Tetragonal Ta8Si from first principles

This crystal was built from Ta8Sn (I4/mmm) by replacing Sn by In, then replacing In by Si.

How was it computed?
The geometry is from r2SCAN (our DFT code, 500 eV cutoff) under symmetry constraints. Values from the hybrid HSE06 (our DFT code), PBEsol (our DFT code) and the machine-learned potential PET-OMat-S follow a separate relaxation.

Computing times, on virtual CPUs of a shared AMD EPYC server
Method | k-points | One run
r2SCAN (our DFT code) | 9×9×9 | 79 s on 1 CPU
PBEsol (our DFT code) | 9×9×9 | 48 s on 1 CPU
MS-B86bl (VASP) | 9×9×9 | not given
r2SCAN+SOC (our DFT code) | 9×9×9 | 2 min on 2 CPUs
HSE06 (our DFT code) | 9×9×9 | 56 s on 16 CPUs
PET-OMat-S | n/a | under 1 s on 1 CPU
One run is the wall time to compute the 9-atom cell from scratch, at fixed geometry with those k-points, plus any analysis of its bands, orbitals and charges, which differs between methods.

HSE06 tends to make a metal's bands too wide and its moments too large, so a GGA is often nearer to measurement. The density of states is a broadened average over interpolated bands, and can be 20% or more from the value at the Fermi level itself.

Where are the atoms?
The crystal is tetragonal (I4/mmm). Its primitive cell in POSCAR format:
Ta8Si
1.0
0 0 -3.4428
4.7852 -4.7852 -1.7214
-4.7852 -4.7852 1.7214
Si Ta
1 8
Direct
0 0 0
0.6612 0 0.3224
0.3388 0 0.6776
0.3388 0.3224 0
0.6612 0.6776 0
0.6711 0.3289 0.6711
0.3289 0.6711 0.3289
0 0.6711 0.6711
0 0.3289 0.3289

What does the calculation predict?
Method | Formation energy (eV/atom) | Volume per atom (Å³) | Density of states at E_F (states/eV per atom) | Highest phonon at Γ (cm⁻¹)
r2SCAN | −0.092 | 17.52 | 0.78 | n/a
HSE06 | −0.131 | 17.56 | 0.61 | n/a
PBEsol | −0.091 | 17.18 | 0.89 | 305
PET-OMat-S | −0.087 | 17.73 | n/a | 287

It has no band gap in r2SCAN, and the states at the Fermi level are mainly Ta d. It has none in HSE06 either.

What is known of its stability?
At 0 K, r2SCAN finds it unstable against strain.